Relaxed structures: BiAlO3

A uniaxial stress strained BiAlO3 along [0001]. Positive strain is tensile. Indices refer to the conventional cell of the ordered crystal (R3c). The atoms and the rest of the lattice relaxed, so that the only stress is the imposed one.

BiAlO3 (R3c), -2.4% uniaxial strain along [0001], relaxed in PBEsol (GPAW):
{"group": "R3c", "cell": {"a": 5.392, "c": 12.978}, "sites": [["Al", "6a", 0, 0, 0.2783], ["Bi", "6a", 0, 0, 0.0096], ["O", "18b", 0.011, 0.4545, 0.0385]]}

BiAlO3 (R3c), -1.2% uniaxial strain along [0001], relaxed in PBEsol (GPAW) (doubtful):
{"group": "R3c", "cell": {"a": 5.382, "c": 13.138}, "sites": [["Al", "6a", 0, 0, 0.2785], ["Bi", "6a", 0, 0, 0.0076], ["O", "18b", 0.0112, 0.4569, 0.0392]]}

BiAlO3 (R3c), +1.2% uniaxial strain along [0001], relaxed in PBEsol (GPAW) (doubtful):
{"group": "R3c", "cell": {"a": 5.367, "c": 13.457}, "sites": [["Al", "6a", 0, 0, 0.2789], ["Bi", "6a", 0, 0, 0.0036], ["O", "18b", 0.0113, 0.4616, 0.0403]]}

BiAlO3 (R3c), +2.4% uniaxial strain along [0001], relaxed in PBEsol (GPAW) (doubtful):
{"group": "R3c", "cell": {"a": 5.36, "c": 13.617}, "sites": [["Al", "6a", 0, 0, 0.2209], ["Bi", "6a", 0, 0, 0.498], ["O", "18b", 0.1303, 0.3445, 0.2925]]}

BiAlO3 (R3c), +2.4% uniaxial strain along [0001], other dimensions held, relaxed in PBEsol (GPAW) (doubtful):
{"group": "R3c", "cell": {"a": 5.374, "c": 13.617}, "sites": [["Al", "6a", 0, 0, 0.2211], ["Bi", "6a", 0, 0, 0.4983], ["O", "18b", 0.1302, 0.3447, 0.2924]]}
